Relaxed structures: HfTaSn2S8

Sheets with different numbers of (100) layers were taken from layered HfTaSn2S8, stacked as in the bulk. Indices refer to the conventional cell of the ordered crystal (P2/m). Each sheet stands free in vacuum, and its atoms and in-plane lattice relaxed.

A sheet of HfTaSn2S8 (P2/m), 1 layer, relaxed in PBE+D3(BJ) (VASP):
12
Lattice="3.5654 0 0 0 12.8457 0 0 0 15.9813" pbc="T T F"
S 0 4.339 6.467
S 1.783 7.477 6.521
S 1.783 0.98 6.553
S 0 10.828 6.595
Sn 1.783 3.258 7.945
Ta 0 0 7.991
Hf 0 6.423 7.991
Sn 1.783 9.588 8.036
S 0 2.018 9.387
S 1.783 11.866 9.429
S 1.783 5.368 9.46
S 0 8.506 9.515

A sheet of HfTaSn2S8 (P2/m), 2 layers, relaxed in PBE+D3(BJ) (VASP):
24
Lattice="3.5626 0 0 0 12.8424 0 0 0 21.7136" pbc="T T F"
S 0 4.332 6.389
S 1.781 7.48 6.425
S 1.781 0.906 6.631
S 0 10.87 6.604
Sn 1.781 3.243 7.859
Hf 0 6.416 7.907
Sn 1.781 9.566 7.936
Ta 0 0.013 8.157
S 0 2.051 9.399
S 1.781 5.383 9.372
S 0 8.499 9.425
S 1.781 11.795 9.494
S 1.781 1.029 12.22
S 0 4.324 12.289
S 1.781 7.441 12.341
S 0 10.773 12.315
Ta 0 12.811 13.556
Sn 1.781 3.258 13.778
Hf 0 6.408 13.807
Sn 1.781 9.581 13.855
S 0 1.954 15.109
S 1.781 11.917 15.082
S 1.781 5.343 15.288
S 0 8.492 15.325
